Relaxed structures from a DFT study of Pd on La's site in La2O3 (P-3m1)

They can include metastable forms and reference structures, such as a clean host or a free molecule. Learned potentials proposed many of the starting structures, and made any amorphous part.

A periodic cell (La47O72Pd, charge +3), relaxed in r2SCAN:
120
Lattice="-11.8058 -6.8161 0 0 -13.6322 0 -7.8705 0 12.2532" pbc="T T T"
O -5.895 -17.016 0.005
O -11.791 -13.659 0.05
O -7.882 -13.612 0.017
O -9.843 -10.185 0.029
O -11.74 -6.782 0.028
O -7.87 -6.816 0.04
O -3.902 -6.835 0.01
O -5.845 -10.259 0.069
O -1.935 -3.32 0.06
O -10.06 -17.177 0.159
O -3.687 -13.484 0.202
O -12.323 -19.456 0.938
La -3.984 -11.258 1.419
La -9.791 -14.707 1.489
La -5.876 -14.74 1.522
La -11.798 -11.373 1.534
La -7.853 -11.363 1.533
La -9.792 -8.024 1.534
La -1.992 -7.982 1.474
La -5.906 -7.941 1.524
La -3.923 -4.557 1.516
La -7.812 -4.524 1.496
La -1.981 -1.227 1.484
Pd -11.248 -17.889 1.739
O -9.904 -5.66 2.045
O -11.734 -16.057 2.074
O -7.854 -15.882 2.123
O -9.825 -12.485 2.192
O -5.884 -12.475 2.163
O -11.795 -9.087 2.177
O -7.855 -9.101 2.198
O -3.954 -9.043 2.206
O -5.896 -5.668 2.167
O -1.967 -5.698 2.156
O -3.918 -2.277 2.161
O -11.979 -18.274 3.611
O -3.767 -11.423 3.814
O -13.779 -7.794 3.84
O -13.711 -14.795 3.898
O -9.865 -14.777 3.91
O -5.902 -14.759 3.945
O -9.817 -7.928 3.933
O -7.91 -4.551 3.901
O -7.837 -11.37 3.999
O -11.81 -11.341 3.987
O -5.9 -7.949 3.979
O -3.93 -4.535 3.962
La -11.802 -15.946 4.628
La -7.875 -15.901 4.59
La -13.778 -12.518 4.593
La -9.828 -12.493 4.629
La -5.822 -12.474 4.588
La -7.86 -9.084 4.641
La -3.907 -9.089 4.598
La -11.819 -9.049 4.604
La -9.886 -5.669 4.601
La -5.912 -5.681 4.614
La -3.91 -2.25 4.606
La -13.752 -19.29 4.854
O -9.977 -17.131 6.009
O -11.782 -6.689 6.049
O -15.705 -20.39 6.105
O -13.666 -17.051 6.087
O -15.696 -13.662 6.091
O -11.807 -13.691 6.139
O -9.837 -10.188 6.114
O -5.761 -10.249 6.117
O -13.809 -10.093 6.084
O -7.907 -6.777 6.12
O -5.933 -3.416 6.113
O -7.883 -13.676 6.16
La -13.719 -14.713 7.637
La -7.869 -11.361 7.638
La -15.773 -11.329 7.615
La -11.807 -11.309 7.597
La -9.797 -7.949 7.629
La -7.852 -4.598 7.621
La -5.966 -1.116 7.635
La -15.759 -18.147 7.707
La -9.842 -14.709 7.663
La -5.859 -7.978 7.654
La -13.821 -7.949 7.682
La -11.774 -4.521 7.705
O -11.816 -9.034 8.244
O -15.662 -15.866 8.342
O -9.857 -12.453 8.274
O -5.889 -12.483 8.327
O -13.799 -12.442 8.258
O -15.806 -9.056 8.308
O -7.829 -9.093 8.277
O -13.775 -5.65 8.311
O -9.827 -5.674 8.322
O -5.885 -5.719 8.3
O -7.911 -2.319 8.285
O -11.775 -15.884 8.357
O -11.841 -11.343 10.022
O -13.7 -14.682 10.148
O -7.88 -11.354 10.076
O -15.76 -11.323 10.087
O -17.796 -7.914 10.147
O -13.835 -7.928 10.099
O -9.799 -7.942 10.054
O -7.854 -4.58 10.096
O -15.76 -18.12 10.171
O -17.686 -14.829 10.16
O -9.803 -14.704 10.15
O -11.778 -4.527 10.153
La -15.627 -15.829 10.748
La -17.694 -12.526 10.742
La -13.803 -12.403 10.705
La -15.804 -9.042 10.747
La -11.801 -9.047 10.707
La -7.891 -2.358 10.698
La -17.71 -19.261 10.773
La -11.763 -15.896 10.755
La -9.875 -12.386 10.763
La -7.897 -9.115 10.791
La -13.772 -5.663 10.761
La -9.825 -5.723 10.754
O -10.131 -10.085 12.155

A periodic cell (La47O72Pd, charge -3), relaxed in r2SCAN:
120
Lattice="-11.8058 -6.8161 0 0 -13.6322 0 -7.8705 0 12.2532" pbc="T T T"
O -11.814 -13.63 0.015
O -3.889 -13.627 0.018
O -3.964 -6.793 0.017
O -5.855 -3.386 0.008
La -9.829 -14.822 1.514
La -5.842 -14.741 1.5
La -11.811 -11.391 1.509
La -7.859 -11.351 1.49
La -3.842 -11.337 1.533
La -1.992 -7.982 1.514
La -9.887 -7.942 1.506
La -5.926 -7.919 1.507
La -7.897 -4.492 1.521
La -3.93 -4.533 1.494
La -1.914 -1.081 1.537
Pd -10.923 -17.667 2.167
O -7.796 -15.852 2.163
O -11.857 -15.835 2.196
O -9.818 -12.506 2.152
O -5.878 -12.462 2.153
O -11.801 -9.133 2.197
O -7.891 -9.08 2.157
O -3.974 -9.056 2.196
O -9.791 -5.748 2.191
O -5.91 -5.65 2.17
O -1.977 -5.694 2.176
O -3.898 -2.263 2.175
O -2.062 -12.553 2.292
O -5.862 -14.733 3.948
O -7.865 -11.345 3.935
O -13.78 -14.772 3.979
O -9.821 -14.735 3.966
O -11.8 -11.409 3.955
O -3.957 -11.317 3.993
O -13.751 -7.986 4.002
O -9.851 -7.948 3.969
O -5.948 -7.92 3.954
O -7.837 -4.534 3.97
O -3.927 -4.539 3.951
La -13.836 -19.343 4.612
La -11.784 -15.911 4.587
La -7.859 -15.892 4.612
La -13.773 -12.507 4.62
La -9.82 -12.493 4.612
La -5.903 -12.475 4.611
La -7.888 -9.074 4.611
La -9.832 -5.654 4.587
La -5.899 -5.663 4.619
La -3.93 -2.27 4.618
La -11.793 -9.12 4.653
La -3.961 -9.055 4.652
O -11.863 -18.209 5.079
O -11.786 -13.632 6.134
O -7.844 -13.598 6.121
O -3.942 -13.615 6.099
O -13.766 -10.261 6.124
O -9.82 -10.245 6.124
O -5.948 -10.195 6.139
O -7.873 -6.811 6.125
O -3.949 -6.794 6.106
O -5.878 -3.384 6.103
O -9.57 -3.251 6.2
O -14.062 -16.854 6.253
O -11.793 -7.156 6.257
La -11.811 -4.548 7.537
La -15.742 -18.123 7.649
La -13.793 -14.793 7.629
La -9.809 -14.776 7.641
La -15.733 -11.351 7.628
La -13.719 -7.968 7.63
La -7.877 -4.495 7.621
La -11.79 -11.413 7.668
La -7.868 -11.35 7.676
La -9.867 -7.962 7.654
La -5.957 -7.925 7.667
La -5.869 -1.09 7.66
O -11.796 -15.934 8.237
O -13.756 -5.666 8.229
O -9.857 -5.657 8.238
O -15.807 -15.849 8.348
O -13.788 -12.494 8.291
O -9.807 -12.492 8.335
O -5.912 -12.463 8.334
O -15.73 -9.086 8.277
O -7.88 -9.104 8.345
O -5.895 -5.647 8.275
O -7.806 -2.227 8.331
O -11.798 -9.171 8.351
O -15.712 -18.18 10.064
O -13.713 -14.753 10.069
O -9.855 -14.771 10.062
O -17.77 -14.702 10.075
O -11.804 -11.431 10.088
O -7.869 -11.356 10.148
O -15.738 -11.345 10.068
O -17.651 -7.906 10.083
O -13.786 -7.914 10.057
O -9.834 -7.924 10.08
O -7.881 -4.57 10.057
O -11.808 -4.546 10.089
La -15.757 -15.867 10.744
La -11.782 -15.917 10.728
La -17.712 -12.473 10.739
La -13.774 -12.494 10.742
La -15.724 -9.067 10.738
La -13.769 -5.664 10.728
La -9.846 -5.674 10.725
La -7.848 -2.252 10.749
La -17.712 -19.273 10.827
La -9.808 -12.495 10.833
La -11.805 -9.115 10.757
La -7.869 -9.102 10.832
O -17.481 -16.863 12.017
O -10.101 -10.102 12.132
O -7.869 -0.285 12.127
O -15.702 -13.594 12.221
O -17.709 -10.243 12.235
O -13.819 -10.184 12.216
O -9.836 -3.461 12.241
O -15.731 -6.793 12.25

A periodic cell (La47O72Pd, charge -2, atomic moments summing to 1 μB), relaxed in r2SCAN:
120
Lattice="-11.8058 -6.8161 0 0 -13.6322 0 -7.8705 0 12.2532" pbc="T T T"
O -9.684 -16.975 0.036
O -3.899 -13.65 0.014
O -7.852 -13.639 0.021
O -9.845 -10.264 0.007
O -7.83 -6.832 0.02
O -3.964 -6.789 0.018
O -0.015 -6.787 0.016
O -5.869 -3.43 0.04
La -9.789 -14.773 1.539
La -5.843 -14.76 1.531
La -11.813 -11.399 1.528
La -7.848 -11.364 1.515
La -3.846 -11.348 1.545
La -9.872 -7.983 1.523
La -1.999 -7.971 1.523
La -5.917 -7.947 1.53
La -7.834 -4.531 1.543
La -3.924 -4.548 1.523
La -1.914 -1.098 1.55
Pd -10.908 -17.671 1.944
O -7.796 -15.884 2.203
O -11.837 -15.824 2.163
O -9.816 -12.495 2.185
O -5.867 -12.485 2.168
O -11.804 -9.14 2.224
O -7.88 -9.102 2.183
O -3.96 -9.074 2.218
O -9.779 -5.769 2.171
O -5.885 -5.685 2.213
O -1.976 -5.695 2.205
O -3.896 -2.277 2.199
O -2.051 -12.562 2.268
O -13.774 -14.781 3.989
O -9.803 -14.758 3.97
O -5.859 -14.758 3.979
O -11.794 -11.409 3.985
O -7.848 -11.367 3.959
O -3.946 -11.333 4.009
O -13.749 -7.986 4.027
O -9.845 -7.976 3.986
O -5.935 -7.951 3.986
O -7.842 -4.554 3.984
O -3.929 -4.551 3.984
La -13.802 -19.334 4.597
O -11.791 -18.172 4.591
La -11.78 -15.862 4.607
La -7.841 -15.907 4.646
La -13.771 -12.507 4.643
La -9.81 -12.495 4.638
La -5.891 -12.498 4.632
La -7.876 -9.103 4.636
La -9.796 -5.71 4.61
La -3.919 -2.289 4.644
La -11.797 -9.133 4.667
La -3.951 -9.071 4.666
La -5.885 -5.693 4.652
O -11.782 -13.658 6.139
O -7.845 -13.618 6.14
O -13.766 -10.277 6.139
O -9.809 -10.265 6.133
O -7.882 -6.841 6.143
O -3.942 -6.827 6.137
O -5.887 -3.425 6.133
O -3.954 -13.625 6.153
O -5.932 -10.219 6.179
O -11.786 -7.009 6.241
O -9.645 -3.301 6.214
O -13.946 -16.935 6.251
La -11.81 -4.554 7.545
La -13.74 -7.963 7.636
La -7.872 -4.524 7.64
La -15.752 -18.164 7.674
La -13.797 -14.817 7.659
La -9.815 -14.791 7.659
La -15.736 -11.384 7.66
La -11.79 -11.416 7.682
La -7.865 -11.369 7.707
La -9.853 -7.964 7.665
La -5.952 -7.974 7.708
La -5.867 -1.117 7.677
O -11.804 -15.938 8.267
O -13.778 -12.526 8.316
O -11.801 -9.156 8.321
O -15.723 -9.117 8.292
O -13.763 -5.669 8.261
O -9.857 -5.665 8.252
O -5.897 -5.702 8.312
O -7.818 -2.254 8.332
O -15.792 -15.891 8.378
O -9.81 -12.505 8.356
O -5.916 -12.493 8.368
O -7.888 -9.12 8.376
O -15.749 -18.19 10.129
O -13.76 -14.799 10.114
O -9.862 -14.79 10.08
O -15.737 -11.381 10.098
O -11.811 -11.431 10.1
O -17.652 -7.947 10.102
O -13.787 -7.927 10.056
O -9.84 -7.927 10.086
O -11.814 -4.556 10.054
O -7.874 -4.589 10.062
O -17.758 -14.785 10.158
O -7.866 -11.372 10.181
La -11.786 -15.94 10.744
La -13.768 -5.681 10.739
La -9.85 -5.672 10.736
La -15.755 -15.907 10.792
La -17.723 -12.505 10.766
La -13.769 -12.522 10.768
La -9.816 -12.518 10.843
La -15.714 -9.096 10.752
La -11.812 -9.12 10.754
La -7.854 -2.282 10.759
La -17.734 -19.337 10.861
La -7.935 -9.123 10.868
O -10.084 -10.077 12.13
O -7.862 -0.309 12.136
O -13.808 -10.2 12.234
O -9.857 -3.483 12.241

A periodic cell (La47O72Pd, atomic moments summing to 0.9 μB), relaxed in r2SCAN:
120
Lattice="-11.8058 -6.8161 0 0 -13.6322 0 -7.8705 0 12.2532" pbc="T T T"
O -5.929 -17.042 0.006
O -11.815 -13.633 0.018
O -7.886 -13.633 0.003
O -9.84 -10.195 0.009
O -7.882 -6.822 0.024
O -3.923 -6.824 0.004
O -9.938 -17.085 0.187
La -9.77 -14.697 1.463
La -5.856 -14.736 1.502
La -11.813 -11.367 1.491
La -7.851 -11.328 1.491
La -3.894 -11.321 1.497
La -9.881 -7.985 1.476
La -2.025 -7.958 1.468
La -5.925 -7.947 1.497
La -7.788 -4.516 1.469
La -3.911 -4.533 1.488
La -1.921 -1.094 1.501
Pd -10.974 -17.684 1.916
O -11.8 -15.954 2.057
O -7.832 -15.88 2.137
O -5.886 -12.474 2.146
O -9.897 -5.637 2.057
O -2.123 -12.569 2.151
O -9.822 -12.468 2.151
O -11.802 -9.114 2.203
O -7.895 -9.073 2.168
O -3.962 -9.052 2.2
O -5.883 -5.672 2.155
O -1.974 -5.684 2.161
O -3.909 -2.261 2.153
O -11.739 -18.121 3.772
O -13.744 -14.774 3.917
O -9.851 -14.761 3.888
O -5.896 -14.762 3.948
O -7.856 -11.348 3.94
O -9.848 -7.908 3.93
O -7.89 -4.561 3.896
O -3.936 -4.536 3.943
O -11.803 -11.371 3.953
O -3.939 -11.317 3.974
O -13.754 -7.946 3.99
O -5.926 -7.941 3.959
La -13.74 -19.266 4.482
La -11.803 -15.88 4.638
La -7.874 -15.905 4.582
La -13.774 -12.495 4.6
La -9.82 -12.487 4.603
La -5.891 -12.484 4.597
La -11.8 -9.094 4.618
La -7.889 -9.079 4.606
La -3.936 -9.058 4.617
La -9.846 -5.672 4.648
La -5.903 -5.672 4.604
La -3.921 -2.266 4.598
O -13.684 -17.014 6.067
O -9.877 -17.046 6.054
O -11.795 -13.661 6.103
O -7.901 -13.631 6.092
O -3.971 -13.607 6.137
O -13.781 -10.24 6.094
O -9.825 -10.219 6.091
O -7.9 -6.806 6.122
O -3.927 -6.831 6.099
O -11.785 -6.696 6.071
O -5.937 -3.445 6.091
O -5.919 -10.215 6.155
La -15.804 -18.203 7.64
La -13.777 -14.77 7.624
La -9.846 -14.741 7.639
La -15.743 -11.379 7.609
La -11.808 -11.355 7.62
La -13.813 -7.924 7.59
La -9.832 -7.93 7.635
La -7.858 -4.552 7.629
La -11.84 -4.535 7.634
La -5.915 -1.129 7.61
La -7.893 -11.352 7.653
La -5.931 -7.997 7.658
O -15.746 -9.106 8.233
O -11.827 -9.062 8.214
O -7.887 -2.277 8.249
O -15.741 -15.92 8.29
O -11.812 -15.892 8.287
O -13.775 -12.504 8.271
O -9.849 -12.482 8.306
O -5.946 -12.499 8.314
O -7.896 -9.095 8.32
O -13.825 -5.652 8.291
O -5.898 -5.727 8.284
O -9.851 -5.646 8.266
O -11.825 -11.366 10.043
O -17.686 -7.962 10.028
O -13.824 -7.917 10.028
O -9.846 -7.909 10.033
O -15.819 -18.173 10.148
O -17.735 -14.829 10.145
O -13.798 -14.77 10.067
O -9.868 -14.748 10.057
O -15.755 -11.377 10.057
O -7.907 -11.367 10.121
O -7.854 -4.587 10.053
O -11.843 -4.542 10.08
La -15.718 -15.894 10.719
La -11.801 -15.887 10.732
La -17.72 -12.522 10.721
La -13.762 -12.487 10.726
La -15.743 -9.098 10.702
La -11.825 -9.073 10.699
La -13.811 -5.677 10.723
La -9.852 -5.654 10.719
La -7.879 -2.271 10.714
La -17.802 -19.367 10.818
La -9.855 -12.493 10.798
La -7.972 -9.123 10.82
O -10.091 -10.012 12.105
O -7.839 -0.296 12.101
O -11.84 -13.645 12.174
O -13.828 -10.186 12.222
O -9.846 -3.449 12.21

A periodic cell (La47O72Pd, charge +2, atomic moments summing to 0.9 μB), relaxed in r2SCAN:
120
Lattice="-11.8058 -6.8161 0 0 -13.6322 0 -7.8705 0 12.2532" pbc="T T T"
O -11.805 -13.607 0.009
O -7.876 -13.61 0.006
O -9.855 -10.215 0.008
O -1.94 -3.333 0.037
O -5.848 -10.255 0.054
O -9.946 -17.127 0.168
O -3.768 -13.512 0.164
O -0.61 -12.729 0.797
La -3.99 -11.254 1.399
La -9.794 -14.716 1.493
La -5.872 -14.73 1.516
La -11.803 -11.376 1.521
La -7.863 -11.359 1.517
La -9.819 -8.012 1.535
La -2.008 -7.978 1.469
La -5.918 -7.936 1.508
La -3.931 -4.555 1.506
La -7.823 -4.522 1.504
La -1.97 -1.221 1.451
Pd -11.09 -17.805 1.811
O -11.801 -15.988 2.015
O -9.835 -5.721 2.049
O -7.842 -15.872 2.145
O -9.829 -12.481 2.188
O -5.891 -12.464 2.158
O -11.808 -9.1 2.186
O -7.868 -9.095 2.183
O -3.969 -9.046 2.203
O -5.894 -5.672 2.17
O -1.975 -5.69 2.157
O -3.922 -2.279 2.156
O -11.917 -18.241 3.644
O -3.768 -11.421 3.797
O -13.782 -7.788 3.827
O -13.733 -14.788 3.909
O -9.863 -14.775 3.914
O -5.892 -14.746 3.949
O -9.835 -7.946 3.95
O -7.894 -4.543 3.927
O -11.815 -11.35 3.986
O -7.843 -11.367 3.977
O -5.908 -7.952 3.971
O -3.931 -4.53 3.956
La -11.805 -15.944 4.582
La -7.866 -15.894 4.594
La -13.785 -12.515 4.594
La -9.827 -12.488 4.623
La -5.832 -12.466 4.582
La -11.833 -9.058 4.601
La -7.867 -9.09 4.63
La -3.917 -9.092 4.594
La -9.878 -5.67 4.568
La -5.902 -5.682 4.611
La -3.914 -2.247 4.594
La -13.739 -19.277 4.822
O -9.967 -17.107 6.022
O -11.807 -6.699 6.048
O -15.71 -20.382 6.11
O -13.684 -17.058 6.069
O -15.716 -13.662 6.091
O -11.808 -13.67 6.136
O -7.873 -13.657 6.14
O -5.781 -10.258 6.102
O -9.824 -10.204 6.113
O -13.81 -10.097 6.068
O -7.891 -6.8 6.124
O -5.923 -3.41 6.114
La -13.741 -14.723 7.62
La -9.863 -14.723 7.645
La -7.871 -11.364 7.644
La -15.776 -11.329 7.607
La -11.8 -11.327 7.598
La -9.793 -7.951 7.619
La -7.869 -4.584 7.602
La -5.962 -1.115 7.635
La -15.77 -18.161 7.703
La -5.876 -7.975 7.657
La -13.817 -7.948 7.667
La -11.778 -4.523 7.682
O -13.803 -12.452 8.241
O -11.809 -9.042 8.226
O -15.686 -15.879 8.331
O -11.803 -15.889 8.331
O -9.846 -12.464 8.269
O -5.901 -12.489 8.337
O -15.802 -9.059 8.292
O -7.836 -9.099 8.288
O -13.781 -5.652 8.305
O -9.833 -5.68 8.302
O -5.897 -5.711 8.289
O -7.913 -2.304 8.265
O -11.842 -11.353 10.015
O -13.731 -14.703 10.122
O -9.841 -14.725 10.108
O -7.88 -11.35 10.097
O -15.762 -11.33 10.071
O -17.78 -7.922 10.129
O -13.833 -7.936 10.073
O -9.799 -7.945 10.051
O -7.867 -4.568 10.06
O -11.786 -4.531 10.126
O -15.773 -18.136 10.161
O -17.706 -14.819 10.157
La -11.786 -15.904 10.739
La -17.714 -12.509 10.741
La -13.804 -12.424 10.69
La -11.808 -9.054 10.689
La -15.8 -9.047 10.738
La -9.826 -5.715 10.741
La -7.904 -2.339 10.685
La -17.727 -19.272 10.802
La -15.665 -15.849 10.752
La -9.871 -12.413 10.777
La -7.904 -9.118 10.813
La -13.779 -5.675 10.759
O -10.166 -10.08 12.146
O -13.769 -17.018 12.247
O -15.716 -6.834 12.25
O -11.798 -6.821 12.24
O -7.857 -0.115 12.191

A periodic cell (La23O36Pd, charge +3), relaxed in r2SCAN:
60
Lattice="7.8705 0 -6.1266 -3.9353 6.8161 -6.1266 3.9353 6.8161 6.1266" pbc="T T T"
O 3.904 9.497 -8.45
O 1.9 5.808 -8.264
O 5.891 5.675 -8.236
La 3.827 4.641 -7.655
La 5.732 7.986 -7.677
La 1.97 8.102 -7.614
O 7.842 0.347 -6.151
O 2.035 3.482 -6.192
O 3.908 7.08 -6.242
O 5.867 10.209 -6.185
O -0.104 6.913 -6.081
O 6.349 3.154 -5.996
O 7.923 6.453 -5.91
Pd 7.856 2.072 -4.963
La 4.044 2.294 -4.626
La -1.999 5.687 -4.609
La 1.954 5.683 -4.614
La 6.026 5.72 -4.587
La -0.155 8.969 -4.579
La 7.897 9.134 -4.607
La 3.913 9.098 -4.529
La 5.916 12.632 -4.53
O -0.019 4.583 -4.061
O 4.047 4.617 -4.097
O 6.216 1.258 -3.96
O -2.369 7.979 -3.967
O 3.937 11.416 -3.962
O 7.812 11.42 -3.964
O 1.923 7.951 -3.918
O 5.924 7.969 -3.946
O 7.865 3.511 -3.555
O 0.033 2.278 -2.384
O 3.949 2.352 -2.204
O 2.033 5.595 -2.159
O 6.087 5.735 -2.219
O 9.812 5.671 -2.22
O 7.932 9.192 -2.158
O -0.09 8.913 -2.144
O 3.921 9.085 -2.063
O 1.868 12.502 -2.146
La 1.934 1.175 -1.562
La 4.113 4.631 -1.597
La 9.92 7.994 -1.576
La 0.01 4.475 -1.528
La 1.966 7.89 -1.509
La 5.991 8.053 -1.5
La -0.048 11.223 -1.542
La 3.878 11.411 -1.498
La 7.949 4.732 -1.135
O 5.947 3.448 -0.052
O 8.022 6.932 0.024
O 1.832 10.255 -0.031
O 3.911 6.641 0.05
O 1.549 3.097 0.158
La 3.967 9.098 1.421
La 2.021 5.666 1.505
La 5.822 5.677 1.577
O 1.977 7.932 2.059
O 5.981 7.973 2.054
O 3.907 4.401 2.166

A periodic cell (La47O72Pd, charge +3), relaxed in r2SCAN:
120
Lattice="-11.8058 -6.8161 0 0 -13.6322 0 -7.8705 0 12.2532" pbc="T T T"
O -3.834 -13.572 0.048
O -3.897 -6.874 0.019
O -7.931 -13.678 0.084
O -7.967 -6.8 0.065
O -10.241 -17.324 0.163
O -1.525 -10.493 0.164
O -11.785 -13.957 0.255
Pd -11.792 -18.408 1.16
La -9.806 -14.757 1.519
La -5.907 -14.779 1.506
La -11.793 -11.378 1.507
La -7.836 -11.363 1.534
La -3.807 -11.406 1.5
La -5.892 -7.967 1.506
La -1.969 -7.954 1.508
La -9.829 -7.95 1.512
La -7.997 -4.605 1.5
La -3.959 -4.541 1.497
La -1.95 -1.123 1.493
O -7.897 -15.959 2.111
O -5.837 -12.486 2.141
O -1.61 -12.461 2.112
O -11.796 -9.092 2.105
O -3.89 -9.129 2.108
O -10.188 -5.658 2.126
O -5.956 -5.671 2.114
O -1.977 -5.702 2.125
O -3.919 -2.258 2.139
O -9.81 -12.51 2.176
O -7.867 -9.088 2.182
O -11.788 -16.998 2.583
O -11.804 -17.822 3.804
O -13.653 -14.787 3.869
O -9.929 -14.789 3.896
O -5.933 -14.783 3.935
O -3.854 -11.399 3.877
O -11.798 -11.336 3.91
O -5.854 -7.956 3.942
O -13.771 -7.918 3.902
O -9.821 -7.918 3.933
O -7.946 -4.602 3.87
O -3.953 -4.546 3.919
O -7.834 -11.369 4.003
La -13.706 -19.282 4.582
La -7.899 -15.937 4.592
La -13.781 -12.476 4.59
La -9.836 -12.487 4.608
La -5.838 -12.51 4.589
La -11.805 -9.081 4.578
La -7.852 -9.063 4.609
La -3.879 -9.1 4.59
La -5.927 -5.666 4.577
La -9.901 -5.644 4.597
La -3.924 -2.267 4.585
La -11.8 -15.747 4.964
O -11.823 -6.562 5.97
O -13.735 -17.04 6.091
O -7.918 -13.747 6.136
O -15.633 -13.644 6.119
O -11.83 -13.566 6.104
O -13.785 -10.204 6.067
O -9.879 -10.188 6.106
O -5.768 -10.205 6.113
O -15.683 -6.807 6.071
O -7.878 -6.781 6.117
O -5.974 -3.464 6.083
O -9.863 -3.447 6.092
La -15.75 -18.156 7.64
La -15.723 -11.368 7.63
La -7.851 -11.374 7.572
La -11.776 -11.298 7.63
La -5.86 -7.989 7.645
La -13.86 -7.908 7.621
La -7.855 -4.635 7.642
La -5.946 -1.177 7.63
La -9.757 -14.758 7.713
La -13.766 -14.681 7.704
La -9.791 -7.973 7.653
La -11.811 -4.547 7.693
O -5.883 -12.539 8.222
O -7.841 -9.087 8.23
O -11.851 -8.985 8.25
O -15.671 -15.877 8.339
O -11.78 -15.87 8.267
O -9.844 -12.492 8.257
O -13.726 -12.422 8.34
O -15.772 -9.1 8.281
O -9.857 -5.719 8.344
O -5.858 -5.727 8.313
O -13.797 -5.649 8.336
O -7.868 -2.382 8.342
O -7.851 -11.375 9.916
O -15.794 -18.128 10.147
O -9.764 -14.772 10.136
O -13.718 -14.694 10.134
O -15.722 -11.379 10.102
O -11.736 -11.26 10.129
O -17.767 -7.982 10.103
O -9.831 -8.029 10.147
O -13.851 -7.904 10.087
O -11.812 -4.543 10.128
O -17.676 -14.845 10.154
O -7.853 -4.681 10.165
La -17.761 -19.329 10.715
La -15.623 -15.859 10.742
La -17.629 -12.551 10.749
La -9.772 -12.472 10.733
La -11.919 -8.993 10.693
La -7.859 -2.418 10.748
La -11.756 -15.893 10.766
La -13.693 -12.399 10.773
La -7.849 -9.186 10.76
La -15.79 -9.102 10.751
La -9.888 -5.724 10.76
La -13.83 -5.623 10.769
O -13.767 -17.006 12.205
O -7.86 -13.324 12.223
O -17.696 -10.247 12.242
O -13.768 -10.201 12.215
O -9.825 -3.423 12.222

A periodic cell (La23O36Pd, charge +2, atomic moments summing to 0.9 μB), relaxed in r2SCAN:
60
Lattice="7.8705 0 -6.1266 -3.9353 6.8161 -6.1266 3.9353 6.8161 6.1266" pbc="T T T"
O 5.905 5.716 -8.345
O 1.851 5.815 -8.293
La 3.817 4.668 -7.669
La 5.829 7.9 -7.552
La 1.92 8.079 -7.567
O 3.924 9.125 -7.214
O 2.008 3.494 -6.201
O 4.047 6.53 -6.072
O 7.841 6.553 -6.07
O -0.236 6.999 -6.073
O 7.838 0.559 -6.03
O 6.34 3.194 -6.034
O 6.119 10.521 -6.049
Pd 7.862 2.3 -4.914
La 4.03 2.264 -4.617
La 2.033 5.639 -4.633
La 5.994 5.647 -4.605
La -1.992 5.826 -4.604
La -0.113 9.061 -4.609
La 3.929 9.116 -4.646
La 7.883 9.233 -4.627
La 5.882 12.633 -4.593
O -0.044 4.61 -4.096
O 4.032 4.517 -3.981
O 1.968 7.956 -4.021
O 5.919 7.998 -4.018
O 3.891 11.395 -4.006
O 7.851 11.521 -3.956
O 6.292 1.431 -3.861
O 7.893 4.049 -3.856
O -2.426 8.208 -3.85
O -0.014 2.295 -2.388
O 3.925 2.293 -2.229
O 1.996 5.63 -2.199
O 6.038 5.744 -2.185
O 9.814 5.709 -2.218
O -0.057 8.961 -2.177
O 7.908 9.194 -2.18
O 1.86 12.532 -2.168
O 3.929 9.111 -2.132
La 1.93 1.197 -1.587
La -0.01 4.528 -1.586
La 4.058 4.62 -1.561
La 9.859 7.999 -1.587
La 1.986 7.905 -1.545
La 5.948 8.042 -1.54
La -0.041 11.236 -1.547
La 3.844 11.396 -1.535
La 7.95 4.574 -1.412
O 1.871 10.264 -0.068
O 3.924 6.745 -0.05
O 8.081 6.928 0.026
O 1.543 3.175 0.092
O 5.553 3.519 0.051
La 3.92 9.111 1.397
La 1.886 5.637 1.509
La 5.785 5.673 1.508
O 5.939 7.986 2.036
O 1.934 7.936 2.05
O 3.827 4.499 2.176

A periodic cell (La23O36Pd, charge +3), relaxed in HSE06:
60
Lattice="7.8705 0 -6.1266 -3.9353 6.8161 -6.1266 3.9353 6.8161 6.1266" pbc="T T T"
O 3.755 8.978 -8.648
O 5.863 5.702 -8.359
O 1.866 5.838 -8.445
La 3.865 4.575 -7.695
La 5.798 7.883 -7.616
La 1.935 7.942 -7.418
O 5.542 3.631 -6.201
O 3.921 6.924 -6.185
O 2.039 10.119 -6.158
O 0.075 6.847 -6.081
O 7.711 6.798 -6.073
O -3.852 6.88 -6.098
O 5.692 10.211 -6.135
O 2.056 3.51 -6.03
O 7.386 0.97 -5.169
La 3.846 2.434 -4.694
La -1.991 5.577 -4.596
La 5.899 5.663 -4.613
La 7.805 9.039 -4.603
La 5.786 12.381 -4.648
La 1.908 5.653 -4.475
La 0.017 9.044 -4.549
La 3.896 9.074 -4.515
Pd 8.419 2.516 -4.393
O 7.976 4.363 -4.055
O -2.066 7.958 -4.035
O 7.796 11.341 -4.046
O -0.041 4.529 -3.897
O 5.836 7.917 -3.899
O 3.856 11.36 -3.902
O 3.935 4.661 -3.838
O 1.937 7.925 -3.837
O -0.059 2.264 -2.164
O 4.015 2.274 -2.239
O 7.803 9.074 -2.2
O 6.02 5.661 -2.11
O 9.818 5.676 -2.134
O -0.081 9.041 -2.144
O 1.886 12.565 -2.102
O 1.931 5.601 -1.979
O 3.915 9.107 -2.045
La 7.887 4.388 -1.552
La 1.974 1.229 -1.54
La 4.032 4.578 -1.504
La 5.867 7.959 -1.516
La 9.761 8.016 -1.489
La -0.016 11.273 -1.546
La 3.884 11.423 -1.494
La -0.106 4.504 -1.421
La 1.933 7.922 -1.445
O 1.908 10.278 -0.005
O 3.954 6.744 0.062
O 1.736 3.178 0.174
O 8.116 7.022 0.267
La 2.035 5.725 1.531
La 3.887 9.103 1.539
La 5.88 5.761 1.575
O 1.922 7.945 2.141
O 3.949 4.505 2.169
O 5.875 8.021 2.163
